B7Bi3As2Sb2 (R3m)

This crystal was built from B7P3As2Sb2 (R3m; itself made from BP by substitution) by replacing P by Bi.

r2SCAN: meta-GGA DFT (VASP), gave the structure
HSE06: hybrid DFT (VASP), at the r2SCAN geometry
PET-MAD-S 1.6: machine-learned potential, relaxed for itself

Computing times, on virtual CPUs of a shared Intel Xeon server
Method | k-points | One run
r2SCAN (VASP) | 7×7×7 | 4.1 min on 8 CPUs
revTPSS (VASP) | 7×7×7 | 15 min on 2 CPUs
TASK (VASP) | 7×7×7 | 7.3 min on 2 CPUs
ωB97X (VASP) | 4×4×4 | 30 min on 16 CPUs
HSE06 (VASP) | 8×8×8 | 3.4 h on 16 CPUs
PET-MAD-S 1.6 | n/a | under 1 s on 1 CPU
One run is the wall time to compute the 14-atom cell from scratch, at fixed geometry with those k-points, plus any analysis of its bands, orbitals and charges, which differs between methods. HSE06 (VASP) takes its exact exchange from every second k-point along each axis.

Spin-orbit coupling is left out of the properties listed below, though the crystal holds Bi and Sb. A review of the runs doubts the band gap from ωB97X (VASP), as the k-mesh, or the interpolation on it, may be too coarse.

Property | Method and value
Band gap (eV) | r2SCAN gives 0.30, HSE06 gives 0.87
Formation energy (eV/atom) | r2SCAN gives 0.486, PET-MAD-S 1.6 gives 0.459
Volume per atom (Å³) | r2SCAN gives 17.90, PET-MAD-S 1.6 gives 17.85
Bulk modulus (GPa) | PET-MAD-S 1.6 gives 97
Harmonic-mean electron mass (m_e) | r2SCAN gives 0.189
Harmonic-mean hole mass (m_e) | r2SCAN gives 0.18

In r2SCAN the valence edge is mainly B p and Bi p; the conduction edge is mainly B s and As s. ωB97X typically makes a semiconductor's gap 4.2 eV too wide. The hybrid ωB97X in the program VASP disagrees on the band gap, giving 9.15 eV.

At 0 K, PET-MAD-S 1.6 finds no imaginary vibration in a supercell of 56 atoms. In r2SCAN it is unstable against its elements.

The crystal is trigonal (R3m). Its primitive cell in extended XYZ format, in Å:
14
Lattice="1.8495 3.2034 0 -1.8495 3.2034 0 0 -2.1356 21.1551" pbc="T T T"
B 0 4.271 21.113
B 0 0 17.897
B 0 2.136 15.2
B 0 4.271 12.155
B 0 0 9.126
B 0 2.136 5.888
B 0 4.271 3.2
Bi 0 4.271 18.758
Bi 0 0 6.749
Bi 0 4.271 0.808
As 0 0 15.849
As 0 2.136 3.838
Sb 0 2.136 12.917
Sb 0 4.271 9.877

Bi has 4 B at 2.30 to 2.39 Å.